Relaxed structures: Ti2Pt2GeSi

Biaxial strain was applied to Ti2Pt2GeSi in the (001) plane. Positive strain is tensile. The atoms and the rest of the lattice relaxed, so that the only stress is the imposed one.

Ti2Pt2GeSi (P-4m2), relaxed in PW91 (SIESTA):
{"group": "P-4m2", "cell": {"a": 4.208, "c": 5.96}, "sites": [["Ge", "1d", 0, 0, 0.5], ["Pt", "2g", 0, 0.5, 0.7583], ["Si", "1b", 0.5, 0.5, 0], ["Ti", "1a", 0, 0, 0], ["Ti", "1c", 0.5, 0.5, 0.5]]}

Ti2Pt2GeSi (P-4m2), -0.75% biaxial strain in the (001) plane, relaxed in PBEsol (VASP):
{"group": "P-4m2", "cell": {"a": 4.124, "c": 5.938}, "sites": [["Ge", "1d", 0, 0, 0.5], ["Pt", "2g", 0, 0.5, 0.7571], ["Si", "1b", 0.5, 0.5, 0], ["Ti", "1a", 0, 0, 0], ["Ti", "1c", 0.5, 0.5, 0.5]]}

Ti2Pt2GeSi (P-4m2), -0.75% biaxial strain in the (001) plane, relaxed in PW91 (SIESTA):
{"group": "P-4m2", "cell": {"a": 4.176, "c": 6.02}, "sites": [["Ge", "1d", 0, 0, 0.5], ["Pt", "2g", 0, 0.5, 0.7584], ["Si", "1b", 0.5, 0.5, 0], ["Ti", "1a", 0, 0, 0], ["Ti", "1c", 0.5, 0.5, 0.5]]}

Ti2Pt2GeSi (P-4m2), +0.75% biaxial strain in the (001) plane, relaxed in PBEsol (VASP):
{"group": "P-4m2", "cell": {"a": 4.186, "c": 5.83}, "sites": [["Ge", "1d", 0, 0, 0.5], ["Pt", "2g", 0, 0.5, 0.757], ["Si", "1b", 0.5, 0.5, 0], ["Ti", "1a", 0, 0, 0], ["Ti", "1c", 0.5, 0.5, 0.5]]}

Ti2Pt2GeSi (P-4m2), +0.75% biaxial strain in the (001) plane, relaxed in PW91 (SIESTA):
{"group": "P-4m2", "cell": {"a": 4.239, "c": 5.906}, "sites": [["Ge", "1d", 0, 0, 0.5], ["Pt", "2g", 0, 0.5, 0.7582], ["Si", "1b", 0.5, 0.5, 0], ["Ti", "1a", 0, 0, 0], ["Ti", "1c", 0.5, 0.5, 0.5]]}

Ti2Pt2GeSi (P-4m2), +1.5% biaxial strain in the (001) plane, relaxed in PBEsol (VASP):
{"group": "P-4m2", "cell": {"a": 4.218, "c": 5.78}, "sites": [["Ge", "1d", 0, 0, 0.5], ["Pt", "2g", 0, 0.5, 0.757], ["Si", "1b", 0.5, 0.5, 0], ["Ti", "1a", 0, 0, 0], ["Ti", "1c", 0.5, 0.5, 0.5]]}

Ti2Pt2GeSi (P-4m2), +1.5% biaxial strain in the (001) plane, relaxed in LDA (our DFT code):
{"group": "P-4m2", "cell": {"a": 4.188, "c": 5.737}, "sites": [["Ge", "1d", 0, 0, 0.5], ["Pt", "2g", 0, 0.5, 0.7569], ["Si", "1b", 0.5, 0.5, 0], ["Ti", "1a", 0, 0, 0], ["Ti", "1c", 0.5, 0.5, 0.5]]}

Ti2Pt2GeSi (P-4m2), +1.5% biaxial strain in the (001) plane, relaxed in r2SCAN (our DFT code):
{"group": "P-4m2", "cell": {"a": 4.238, "c": 5.811}, "sites": [["Ge", "1d", 0, 0, 0.5], ["Pt", "2g", 0, 0.5, 0.7571], ["Si", "1b", 0.5, 0.5, 0], ["Ti", "1a", 0, 0, 0], ["Ti", "1c", 0.5, 0.5, 0.5]]}

Ti2Pt2GeSi (P-4m2), +1.5% biaxial strain in the (001) plane, relaxed in PW91 (SIESTA):
{"group": "P-4m2", "cell": {"a": 4.271, "c": 5.853}, "sites": [["Ge", "1d", 0, 0, 0.5], ["Pt", "2g", 0, 0.5, 0.7582], ["Si", "1b", 0.5, 0.5, 0], ["Ti", "1a", 0, 0, 0], ["Ti", "1c", 0.5, 0.5, 0.5]]}

Ti2Pt2GeSi (P-4m2), +1.5% biaxial strain in the (001) plane, other dimensions held, relaxed in PBEsol (VASP):
{"group": "P-4m2", "cell": {"a": 4.218, "c": 5.883}, "sites": [["Ge", "1d", 0, 0, 0.5], ["Pt", "2g", 0, 0.5, 0.7572], ["Si", "1b", 0.5, 0.5, 0], ["Ti", "1a", 0, 0, 0], ["Ti", "1c", 0.5, 0.5, 0.5]]}

Ti2Pt2GeSi (P-4m2), +1.5% biaxial strain in the (001) plane, other dimensions held, relaxed in PW91 (SIESTA):
{"group": "P-4m2", "cell": {"a": 4.271, "c": 5.96}, "sites": [["Ge", "1d", 0, 0, 0.5], ["Pt", "2g", 0, 0.5, 0.7583], ["Si", "1b", 0.5, 0.5, 0], ["Ti", "1a", 0, 0, 0], ["Ti", "1c", 0.5, 0.5, 0.5]]}
